Relaxed structures: V2CrRuN4

A uniaxial stress strained V2CrRuN4 along [1-100]. Positive strain is tensile. The atoms and the rest of the lattice relaxed, so that the only stress is the imposed one.

V2CrRuN4 (P3m1), -1.2% uniaxial strain along [1-100], relaxed in r2SCAN (VASP):
{"group": "Cm", "cell": {"a": 4.713, "b": 2.762, "c": 10.637, "beta": 90.09}, "sites": [["Cr", "2a", 0.0006, 0, 0.7551], ["N", "2a", 0.1657, 0.5, 0.1224], ["N", "2a", 0.1658, 0.5, 0.3613], ["N", "2a", 0.3341, 0, 0.8748], ["N", "2a", 0.3342, 0, 0.6397], ["Ru", "2a", 0.0001, 0, 0.5014], ["V", "2a", 0.4997, 0.5, 0.2469], ["V", "2a", 0.4997, 0.5, 0.9983]]}

V2CrRuN4 (P3m1), -1.2% uniaxial strain along [1-100], relaxed in PBEsol (VASP):
{"group": "Cm", "cell": {"a": 4.666, "b": 2.735, "c": 10.607, "beta": 90.08}, "sites": [["Cr", "2a", 0.0006, 0, 0.755], ["N", "2a", 0.1656, 0.5, 0.1229], ["N", "2a", 0.1658, 0.5, 0.3617], ["N", "2a", 0.3342, 0, 0.8736], ["N", "2a", 0.3342, 0, 0.6403], ["Ru", "2a", 0, 0, 0.5012], ["V", "2a", 0.4998, 0.5, 0.9985], ["V", "2a", 0.4998, 0.5, 0.2467]]}

V2CrRuN4 (P3m1), -2.4% uniaxial strain along [1-100], relaxed in r2SCAN (VASP):
{"group": "Cm", "cell": {"a": 4.656, "b": 2.772, "c": 10.663, "beta": 90.16}, "sites": [["Cr", "2a", 0.0012, 0, 0.7553], ["N", "2a", 0.1645, 0.5, 0.1225], ["N", "2a", 0.1649, 0.5, 0.3614], ["N", "2a", 0.3352, 0, 0.6398], ["N", "2a", 0.3352, 0, 0.8745], ["Ru", "2a", 0.0001, 0, 0.5012], ["V", "2a", 0.4994, 0.5, 0.2467], ["V", "2a", 0.4995, 0.5, 0.9985]]}

V2CrRuN4 (P3m1), -2.4% uniaxial strain along [1-100], relaxed in PBEsol (VASP):
{"group": "Cm", "cell": {"a": 4.609, "b": 2.744, "c": 10.633, "beta": 90.14}, "sites": [["Cr", "2a", 0.0012, 0, 0.7551], ["N", "2a", 0.1643, 0.5, 0.123], ["N", "2a", 0.1648, 0.5, 0.3619], ["N", "2a", 0.3352, 0, 0.6404], ["N", "2a", 0.3353, 0, 0.8734], ["Ru", "2a", 0.5, 0.5, 0.501], ["V", "2a", 0.4995, 0.5, 0.2466], ["V", "2a", 0.4996, 0.5, 0.9986]]}

V2CrRuN4 (P3m1), -3.6% uniaxial strain along [1-100], relaxed in r2SCAN (VASP):
{"group": "Cm", "cell": {"a": 4.599, "b": 2.782, "c": 10.688, "beta": 90.21}, "sites": [["Cr", "2a", 0.002, 0, 0.7553], ["N", "2a", 0.1631, 0.5, 0.1226], ["N", "2a", 0.1636, 0.5, 0.3616], ["N", "2a", 0.3363, 0, 0.6399], ["N", "2a", 0.3365, 0, 0.8742], ["Ru", "2a", 0.4999, 0.5, 0.5011], ["V", "2a", 0.499, 0.5, 0.2466], ["V", "2a", 0.4995, 0.5, 0.9987]]}

V2CrRuN4 (P3m1), -3.6% uniaxial strain along [1-100], relaxed in PBEsol (VASP):
{"group": "Cm", "cell": {"a": 4.553, "b": 2.754, "c": 10.657, "beta": 90.18}, "sites": [["Cr", "2a", 0.0019, 0, 0.7552], ["N", "2a", 0.1629, 0.5, 0.123], ["N", "2a", 0.1635, 0.5, 0.3621], ["N", "2a", 0.3364, 0, 0.6405], ["N", "2a", 0.3366, 0, 0.8731], ["Ru", "2a", 0.4998, 0.5, 0.5009], ["V", "2a", 0.4992, 0.5, 0.2464], ["V", "2a", 0.4996, 0.5, 0.9988]]}

V2CrRuN4 (P3m1), -3.6% uniaxial strain along [1-100], other dimensions held, relaxed in r2SCAN (VASP):
{"group": "Cm", "cell": {"a": 4.599, "b": 2.754, "c": 10.608, "beta": 90.0}, "sites": [["Cr", "2a", 0.0022, 0, 0.2446], ["N", "2a", 0.1633, 0.5, 0.6381], ["N", "2a", 0.1635, 0.5, 0.8773], ["N", "2a", 0.3365, 0, 0.3603], ["N", "2a", 0.3365, 0, 0.1257], ["Ru", "2a", 0.4997, 0.5, 0.499], ["V", "2a", 0.4987, 0.5, 0.7536], ["V", "2a", 0.4996, 0.5, 0.0014]]}

V2CrRuN4 (P3m1), -3.6% uniaxial strain along [1-100], other dimensions held, relaxed in PBEsol (VASP):
{"group": "Cm", "cell": {"a": 4.553, "b": 2.727, "c": 10.58, "beta": 90.0}, "sites": [["Cr", "2a", 0.0022, 0, 0.2448], ["N", "2a", 0.1632, 0.5, 0.6377], ["N", "2a", 0.1633, 0.5, 0.877], ["N", "2a", 0.3366, 0, 0.1267], ["N", "2a", 0.3366, 0, 0.3597], ["Ru", "2a", 0.4996, 0.5, 0.4991], ["V", "2a", 0.4988, 0.5, 0.7537], ["V", "2a", 0.4997, 0.5, 0.0013]]}
